Relaxed structures: MoO2

The outermost plane of O on both faces of a (111) film of MoO2 was replaced by S or Se. The film has 9 atoms in its cell. They relaxed, at the in-plane lattice that an earlier step gave it.

A (111) film of MoO2, about 8 Å thick, spin-polarized, relaxed in PBEsol (our DFT code):
9
Lattice="3.4626 0 0 -1.7313 2.9987 0 0 0 20.0679" pbc="T T F"
O 0 0 6.51
Mo 1.731 1 7.236
O 0 1.999 7.947
O 1.731 1 9.322
Mo 0 1.999 10.034
O 0 0 10.746
O 0 1.999 12.121
Mo 0 0 12.832
O 1.731 1 13.558

A (111) film of MoO2, about 8 Å thick, spin-polarized, relaxed in r2SCAN (VASP):
9
Lattice="3.4626 0 0 -1.7313 2.9987 0 0 0 20.0679" pbc="T T F"
O 0 0 6.448
Mo 1.731 1 7.205
O 0 1.999 7.929
O 1.731 1 9.305
Mo 0 1.999 10.034
O 0 0 10.763
O 0 1.999 12.139
Mo 0 0 12.863
O 1.731 1 13.62

A (111) film of MoO2, about 8 Å thick, with S for the outermost O, spin-polarized, relaxed in PBEsol (our DFT code):
9
Lattice="3.4626 0 0 -1.7313 2.9987 0 0 0 20.0484" pbc="T T F"
S 0 0 5.811
Mo 1.731 1 7.278
O 0 1.999 7.895
O 1.731 1 9.324
Mo 0 1.999 10.024
O 0 0 10.724
O 0 1.999 12.153
Mo 0 0 12.77
S 1.731 1 14.237

A (111) film of MoO2, about 8 Å thick, with Se for the outermost O, spin-polarized, relaxed in PBEsol (our DFT code):
9
Lattice="3.4626 0 0 -1.7313 2.9987 0 0 0 20.0484" pbc="T T F"
Se 0 0 5.619
Mo 1.731 1 7.277
O 0 1.999 7.876
O 1.731 1 9.334
Mo 0 1.999 10.024
O 0 0 10.715
O 0 1.999 12.172
Mo 0 0 12.771
Se 1.731 1 14.43

A (111) film of MoO2, about 8 Å thick, with Se for the outermost O, spin-polarized, relaxed in r2SCAN (VASP):
9
Lattice="3.4626 0 0 -1.7313 2.9987 0 0 0 20.0484" pbc="T T F"
Se 0 0 5.555
Mo 1.731 1 7.221
O 0 1.999 7.851
O 1.731 1 9.314
Mo 0 1.999 10.024
O 0 0 10.734
O 0 1.999 12.197
Mo 0 0 12.827
Se 1.731 1 14.493
